Relaxed structures: B5N3P2

In B5N3P2, a fraction x of the P atoms was replaced by As. Every composition used one cell of 10 atoms with 2 of these sites, and the atoms and the lattice relaxed.

B5N3P2 (Cm), relaxed in PBEsol:
{"group": "Cm", "cell": {"a": 22.405, "b": 2.714, "c": 3.27, "beta": 94.49}, "sites": [["B", "2a", 0.0938, 0.5, 0.8351], ["B", "2a", 0.1883, 0, 0.8125], ["B", "2a", 0.2928, 0.5, 0.3578], ["B", "2a", 0.4042, 0, 0.9265], ["B", "2a", 0.4999, 0.5, 0.895], ["N", "2a", 0.0313, 0.5, 0.8759], ["N", "2a", 0.1253, 0, 0.8192], ["N", "2a", 0.4375, 0.5, 0.9338], ["P", "2a", 0.2437, 0.5, 0.8291], ["P", "2a", 0.3507, 0, 0.3936]]}

B5N3P2 (Cm), relaxed in HSE06:
{"group": "Cm", "cell": {"a": 21.989, "b": 2.757, "c": 3.316, "beta": 97.96}, "sites": [["B", "2a", 0.0005, 0, 0.9274], ["B", "2a", 0.0943, 0.5, 0.8477], ["B", "2a", 0.1882, 0, 0.7734], ["B", "2a", 0.2929, 0.5, 0.3314], ["B", "2a", 0.4036, 0, 0.9417], ["N", "2a", 0.0325, 0.5, 0.9097], ["N", "2a", 0.1259, 0, 0.8204], ["N", "2a", 0.4378, 0.5, 0.9609], ["P", "2a", 0.2426, 0.5, 0.7797], ["P", "2a", 0.3493, 0, 0.3861]]}

B5N3AsP (Amm2), unstable to distortion according to a learned potential, relaxed in PBEsol:
{"group": "Amm2", "cell": {"a": 3.319, "b": 2.681, "c": 23.197}, "sites": [["As", "2b", 0.5, 0, 0.2541], ["B", "2a", 0, 0, 0.2023], ["B", "2b", 0.5, 0, 0.0007], ["B", "2b", 0.5, 0, 0.4088], ["B", "2b", 0.5, 0, 0.5938], ["B", "2b", 0.5, 0, 0.817], ["N", "2b", 0.5, 0, 0.0619], ["N", "2b", 0.5, 0, 0.4701], ["N", "2b", 0.5, 0, 0.8778], ["P", "2a", 0, 0, 0.6459]]}

B5N3AsP (Amm2), unstable to distortion according to a learned potential, relaxed in HSE06:
{"group": "Amm2", "cell": {"a": 3.38, "b": 2.75, "c": 22.664}, "sites": [["As", "2a", 0, 0, 0.7455], ["B", "2a", 0, 0, 0.1854], ["B", "2a", 0, 0, 0.4044], ["B", "2a", 0, 0, 0.5922], ["B", "2a", 0, 0, 0.9988], ["B", "2b", 0.5, 0, 0.7979], ["N", "2a", 0, 0, 0.1238], ["N", "2a", 0, 0, 0.5303], ["N", "2a", 0, 0, 0.9371], ["P", "2b", 0.5, 0, 0.3523]]}

B5N3As2 (Amm2), unstable to distortion according to a learned potential, relaxed in PBEsol:
{"group": "Amm2", "cell": {"a": 3.429, "b": 2.67, "c": 23.672}, "sites": [["As", "2a", 0, 0, 0.2577], ["As", "2b", 0.5, 0, 0.6445], ["B", "2a", 0, 0, 0.4084], ["B", "2a", 0, 0, 0.5894], ["B", "2a", 0, 0, 0.8184], ["B", "2a", 0, 0, 0.9986], ["B", "2b", 0.5, 0, 0.2092], ["N", "2a", 0, 0, 0.059], ["N", "2a", 0, 0, 0.4689], ["N", "2a", 0, 0, 0.8784]]}

B5N3As2 (Amm2), unstable to distortion according to a learned potential, relaxed in HSE06:
{"group": "Amm2", "cell": {"a": 3.451, "b": 2.669, "c": 23.606}, "sites": [["As", "2a", 0, 0, 0.6444], ["As", "2b", 0.5, 0, 0.2581], ["B", "2a", 0, 0, 0.2096], ["B", "2b", 0.5, 0, 0.4083], ["B", "2b", 0.5, 0, 0.5892], ["B", "2b", 0.5, 0, 0.8184], ["B", "2b", 0.5, 0, 0.9984], ["N", "2b", 0.5, 0, 0.0588], ["N", "2b", 0.5, 0, 0.4688], ["N", "2b", 0.5, 0, 0.8784]]}
